Orthorhombic BeCd2Zn2Te5 from first principles

This crystal was modelled from MgCd2Zn2Te5 (Imm2; itself made from CdTe by substitution) by replacing Mg by Be.

Method
Structure relaxed by r2SCAN in our DFT code. Also run on that structure: the hybrid HSE06 (our DFT code). Relaxed separately: PBEsol (our DFT code).

Computing times, on virtual CPUs of a shared Intel Xeon server
Method | k-points | One run
r2SCAN (our DFT code) | 6×6×6 | 3.1 min on 2 CPUs
PBEsol (our DFT code) | 6×6×6 | 3.6 min on 1 CPU
MVS (VASP) | 6×6×6 | not given
r2SCAN+D3(BJ)-ATM+SOC (our DFT code) | 6×6×6 | 5.4 min on 4 CPUs
HSE06 (our DFT code) | 3×3×3 | 2.1 min on 2 CPUs
HISS (our DFT code) | 3×3×3 | 2.3 min on 2 CPUs
One run is the wall time to compute the 10-atom cell from scratch, at fixed geometry with those k-points, plus any analysis of its bands, orbitals and charges, which differs between methods.

Spin-orbit coupling is left out of the properties listed below, though the crystal holds Te.

Structure
data_BeCd2Zn2Te5
_symmetry_space_group_name_H-M 'Imm2'
_symmetry_Int_Tables_number 44
_cell_length_a 4.352
_cell_length_b 4.352
_cell_length_c 31.506
_cell_angle_alpha 90
_cell_angle_beta 90
_cell_angle_gamma 90
loop_
_atom_site_label
_atom_site_fract_x
_atom_site_fract_y
_atom_site_fract_z
Be1 0 0 0.203
Zn1 0 0 0.0013
Zn2 0 0 0.7929
Cd1 0 0 0.3971
Cd2 0 0 0.6056
Te1 0 0.5 0.3407
Te2 0.5 0 0.2444
Te3 0 0.5 0.1622
Te4 0.5 0 0.0493
Te5 0.5 0 0.4534

Properties
Property | Method and value
Band gap (eV) | r2SCAN gives 1.66, HSE06 gives 2.08, PBEsol gives 1.16
Formation energy (eV/atom) | r2SCAN gives −0.511, PBEsol gives −0.352
Volume per atom (Å³) | r2SCAN gives 29.84, PBEsol gives 29.01
Mean static permittivity | r2SCAN gives 10.4
Bulk modulus (GPa) | PBEsol gives 48
Harmonic-mean electron mass (m_e) | r2SCAN gives 0.127, PBEsol gives 0.098

In r2SCAN the gap is direct; the valence edge is mainly Te p; the conduction edge is mainly Zn s, Te s and Cd s. MVS in the program VASP disagrees on the band gap, giving 2.76 eV.

Stability
At 0 K, r2SCAN finds no imaginary vibration at the zone centre.